Relaxed structures: Sc3TiN4

In Sc3TiN4, every Ti atom was replaced by V, Zr or Hf. Each began in the structure of Sc3TiN4, and the atoms and the lattice relaxed within its symmetry.

Sc3TiN4 (Cmmm), relaxed in MS1 (VASP):
{"group": "Cmmm", "cell": {"a": 6.297, "b": 8.878, "c": 3.14}, "sites": [["N", "4h", 0.2397, 0.5, 0.5], ["N", "4i", 0, 0.2563, 0], ["Sc", "2a", 0, 0, 0], ["Sc", "4f", 0.25, 0.25, 0.5], ["Ti", "2b", 0, 0.5, 0]]}

Sc3TiN4 (Cmmm), relaxed in revTPSS (VASP):
{"group": "Cmmm", "cell": {"a": 6.279, "b": 8.855, "c": 3.13}, "sites": [["N", "4h", 0.2399, 0.5, 0.5], ["N", "4i", 0, 0.256, 0], ["Sc", "2a", 0, 0, 0], ["Sc", "4f", 0.25, 0.25, 0.5], ["Ti", "2b", 0, 0.5, 0]]}

Sc3VN4 (Cmmm), spin-polarized, relaxed in r2SCAN (our DFT code):
{"group": "Cmmm", "cell": {"a": 6.221, "b": 8.847, "c": 3.102}, "sites": [["N", "4h", 0.2385, 0.5, 0.5], ["N", "4i", 0, 0.2519, 0], ["Sc", "2a", 0, 0, 0], ["Sc", "4f", 0.25, 0.25, 0.5], ["V", "2b", 0, 0.5, 0]]}

Sc3VN4 (Cmmm), spin-polarized, relaxed in PBEsol (our DFT code):
{"group": "Cmmm", "cell": {"a": 6.172, "b": 8.69, "c": 3.071}, "sites": [["N", "4h", 0.237, 0.5, 0.5], ["N", "4i", 0, 0.2571, 0], ["Sc", "2a", 0, 0, 0], ["Sc", "4f", 0.25, 0.25, 0.5], ["V", "2b", 0, 0.5, 0]]}

Sc3VN4 (Cmmm), spin-polarized, relaxed in HSE06 (our DFT code):
{"group": "Cmmm", "cell": {"a": 6.217, "b": 8.918, "c": 3.102}, "sites": [["N", "4h", 0.2398, 0.5, 0.5], ["N", "4i", 0, 0.2483, 0], ["Sc", "2a", 0, 0, 0], ["Sc", "4f", 0.25, 0.25, 0.5], ["V", "2b", 0, 0.5, 0]]}

Sc3HfN4 (Cmmm), relaxed in MS1 (VASP):
{"group": "Cmmm", "cell": {"a": 6.387, "b": 9.028, "c": 3.191}, "sites": [["Hf", "2b", 0, 0.5, 0], ["N", "4h", 0.2448, 0.5, 0.5], ["N", "4i", 0, 0.2533, 0], ["Sc", "2a", 0, 0, 0], ["Sc", "4f", 0.25, 0.25, 0.5]]}

Sc3HfN4 (Cmmm), relaxed in revTPSS (VASP):
{"group": "Cmmm", "cell": {"a": 6.376, "b": 9.008, "c": 3.187}, "sites": [["Hf", "2b", 0, 0.5, 0], ["N", "4h", 0.2453, 0.5, 0.5], ["N", "4i", 0, 0.2529, 0], ["Sc", "2a", 0, 0, 0], ["Sc", "4f", 0.25, 0.25, 0.5]]}

Sc3HfN4 (Cmmm), relaxed in HSE06 (our DFT code):
{"group": "Cmmm", "cell": {"a": 6.355, "b": 8.983, "c": 3.176}, "sites": [["Hf", "2b", 0, 0.5, 0], ["N", "4h", 0.2466, 0.5, 0.5], ["N", "4i", 0, 0.2523, 0], ["Sc", "2a", 0, 0, 0], ["Sc", "4f", 0.25, 0.25, 0.5]]}

Sc3ZrN4 (Cmmm), held on the lattice of Sc3TiN4, relaxed in r2SCAN (our DFT code):
{"group": "Cmmm", "cell": {"a": 6.262, "b": 8.83, "c": 3.122}, "sites": [["N", "4h", 0.2497, 0, 0.5], ["N", "4i", 0, 0.2503, 0], ["Sc", "2a", 0, 0, 0], ["Sc", "4f", 0.25, 0.25, 0.5], ["Zr", "2b", 0, 0.5, 0]]}

Sc3ZrN4 (Cmmm), held on the lattice of Sc3TiN4, relaxed in PBEsol (our DFT code):
{"group": "Cmmm", "cell": {"a": 6.218, "b": 8.768, "c": 3.1}, "sites": [["N", "4h", 0.2493, 0, 0.5], ["N", "4i", 0, 0.2501, 0], ["Sc", "2a", 0, 0, 0], ["Sc", "4f", 0.25, 0.25, 0.5], ["Zr", "2b", 0, 0.5, 0]]}

Sc3ZrN4 (Cmmm), held on the lattice of Sc3TiN4, relaxed in HSE06 (our DFT code):
{"group": "Cmmm", "cell": {"a": 6.24, "b": 8.805, "c": 3.11}, "sites": [["N", "4h", 0.2497, 0, 0.5], ["N", "4i", 0, 0.2505, 0], ["Sc", "2a", 0, 0, 0], ["Sc", "4f", 0.25, 0.25, 0.5], ["Zr", "2b", 0, 0.5, 0]]}
